Relaxed structures: CeCuBi

Films of CeCuBi with (110) faces were cut to different thicknesses. Each has the bulk's composition, and bare surfaces. The in-plane lattice was held at the bulk's, and all atoms relaxed.

The (110) surface of CeCuBi (F-43m), 4.8 Å film, spin-polarized, relaxed in PBE (GPAW) (doubtful):
6
Lattice="6.759 0 0 0 4.7794 0 0 0 15.3894" pbc="T T F"
Cu 4.985 0 6.218
Bi 3.412 2.39 6.384
Ce 0.051 2.39 6.742
Ce 3.431 0 8.647
Bi 0.033 0 9.006
Cu 1.606 2.39 9.171
